Relaxed structures: Ni2CuZn

Films of Ni2CuZn with (110) faces were cut to different thicknesses. Each has the bulk's composition, and bare surfaces. The in-plane lattice was held at the bulk's, and all atoms relaxed.

Ni2CuZn (Fm-3m), relaxed in PBE (GPAW):
{"group": "Fm-3m", "cell": {"a": 5.721}, "sites": [["Cu", "4b", 0, 0, 0.5], ["Ni", "8c", 0.25, 0.25, 0.25], ["Zn", "4a", 0, 0, 0]]}

The (110) surface of Ni2CuZn (Fm-3m), 4.0 Å film, relaxed in PBE (GPAW):
8
Lattice="4.0451 0 0 0 5.7206 0 0 0 15.0235" pbc="T T F"
Zn 2.023 2.86 6.24
Cu 2.023 0 6.31
Ni 0 1.403 6.753
Ni 0 4.318 6.753
Ni 2.023 1.457 8.271
Ni 2.023 4.263 8.271
Cu 0 2.86 8.714
Zn 0 0 8.784

The (110) surface of Ni2CuZn (Fm-3m), 6.1 Å film, relaxed in PBE (GPAW):
12
Lattice="4.0451 0 0 0 5.7206 0 0 0 17.0471" pbc="T T F"
Zn 2.023 2.86 6.435
Cu 2.023 0 6.479
Ni 0 1.42 6.578
Ni 0 4.301 6.578
Zn 0 0 8.524
Ni 2.023 1.434 8.524
Cu 0 2.86 8.524
Ni 2.023 4.287 8.524
Ni 0 1.42 10.469
Ni 0 4.301 10.469
Cu 2.023 0 10.568
Zn 2.023 2.86 10.612

The (110) surface of Ni2CuZn (Fm-3m), 8.1 Å film, relaxed in PBE (GPAW):
16
Lattice="4.0451 0 0 0 5.7206 0 0 0 19.0706" pbc="T T F"
Cu 2.023 0 6.319
Zn 2.023 2.86 6.294
Ni 0 1.399 6.685
Ni 0 4.321 6.685
Ni 2.023 1.417 8.325
Ni 2.023 4.304 8.325
Zn 0 0 8.716
Cu 0 2.86 8.654
Cu 2.023 0 10.417
Zn 2.023 2.86 10.355
Ni 0 1.444 10.745
Ni 0 4.277 10.745
Ni 2.023 1.461 12.385
Ni 2.023 4.26 12.385
Zn 0 0 12.777
Cu 0 2.86 12.751
